Relaxed structures: PbTe

In PbTe, one Te atom in 16 was replaced by P, As or Sb. All runs used one cell of 32 atoms, in which the atoms and the lattice relaxed.

P substituting for Te in PbTe (Fm-3m), 1 in 16, relaxed in PBE (VASP):
{"group": "R3m", "cell": {"a": 18.451, "c": 11.359}, "sites": [["P", "3a", 0, 0, 0.0002], ["Pb", "3a", 0, 0, 0.5013], ["Pb", "9b", 0.0733, 0.1465, 0.1451], ["Pb", "9b", 0.1623, 0.0812, 0.8359], ["Pb", "9b", 0.1668, 0.3335, 0.8351], ["Pb", "18c", 0.0026, 0.2514, 0.4966], ["Te", "9b", 0.0835, 0.1669, 0.6698], ["Te", "9b", 0.1662, 0.0831, 0.3358], ["Te", "9b", 0.1688, 0.3375, 0.3377], ["Te", "18c", 0.0001, 0.2494, 0.0038]]}

As substituting for Te in PbTe (Fm-3m), 1 in 16, spin-polarized, relaxed in PBE (VASP):
{"group": "Im-3m", "cell": {"a": 13.068}, "sites": [["As", "2a", 0, 0, 0], ["Pb", "8c", 0.25, 0.25, 0.25], ["Pb", "12d", 0, 0.25, 0.5], ["Pb", "12e", 0, 0, 0.2364], ["Te", "6b", 0, 0, 0.5], ["Te", "24h", 0, 0.2499, 0.2499]]}

Sb substituting for Te in PbTe (Fm-3m), 1 in 16, relaxed in PBE (VASP):
{"group": "Im-3m", "cell": {"a": 13.115}, "sites": [["Pb", "8c", 0.25, 0.25, 0.25], ["Pb", "12d", 0, 0.25, 0.5], ["Pb", "12e", 0, 0, 0.2462], ["Sb", "2a", 0, 0, 0], ["Te", "6b", 0, 0, 0.5], ["Te", "24h", 0, 0.2502, 0.2502]]}

Sb substituting for Te in PbTe (Fm-3m), 1 in 16, relaxed in TPSS (VASP):
{"group": "Im-3m", "cell": {"a": 13.044}, "sites": [["Pb", "8c", 0.25, 0.25, 0.25], ["Pb", "12d", 0, 0.25, 0.5], ["Pb", "12e", 0, 0, 0.2458], ["Sb", "2a", 0, 0, 0], ["Te", "6b", 0, 0, 0.5], ["Te", "24h", 0, 0.2502, 0.2502]]}
